Computed properties of NaLi3Zn2Ge2Se8 (P1)

This crystal was modelled from Li2ZnGeSe4 (Pc) by replacing 25% of the Li by Na in an ordered pattern.

Structure relaxed by PBEsol in a DFT program. Also run on that structure: the hybrid HSE06. Relaxed separately: r2SCAN.

Computing times, on virtual CPUs of a shared AMD EPYC server
Method | k-points | One run
PBEsol | 5×4×3 | 2.8 min on 1 CPU
r2SCAN | 5×4×3 | 56 s on 2 CPUs
HSE06 | 3×2×2 | 68 s on 2 CPUs
One run is the wall time to compute the 16-atom cell from scratch, at fixed geometry with those k-points, plus any analysis of its bands, orbitals and charges, which differs between methods.

The crystal is triclinic (P1). Its primitive cell in POSCAR format:
NaLi3Zn2Ge2Se8
1.0
6.5743 0.0112 -0.0026
0.0117 6.8268 -0.0061
-6.5697 -0.0187 8.5539
Na Li Zn Ge Se
1 3 2 2 8
Direct
0.0082 0.1479 0.0032
0.0101 0.8437 0.4999
0.7623 0.3305 0.2479
0.7493 0.6811 0.7311
0.267 0.3217 0.745
0.2769 0.6862 0.2548
0.5168 0.1842 0.4987
0.5184 0.8158 0.9957
0.8832 0.1943 0.5026
0.8754 0.7538 0.9985
0.6189 0.3355 0.7255
0.6246 0.6835 0.2325
0.4287 0.1539 0.9899
0.3889 0.8553 0.4872
0.1751 0.3499 0.2766
0.1643 0.6628 0.7643

Na has 4 Se at 2.80 to 2.86 Å; Li has 4 Se at 2.50 to 2.68 Å; Zn has 4 Se at 2.43 to 2.47 Å.

Band gap (eV): PBEsol gives 1.86, HSE06 gives 2.85, r2SCAN gives 2.33
Formation energy (eV/atom): PBEsol gives −0.736, r2SCAN gives −0.894
Volume per atom (Å³): PBEsol gives 23.99, r2SCAN gives 24.40
Mean static permittivity: PBEsol gives 8.7
Bulk modulus (GPa): PBEsol gives 35, r2SCAN gives 36
Harmonic-mean hole mass (m_e): PBEsol gives 0.54, r2SCAN gives 0.61

In PBEsol the gap is direct; the valence edge is mainly Se p.

At 0 K, PBEsol finds no imaginary vibration at the zone centre.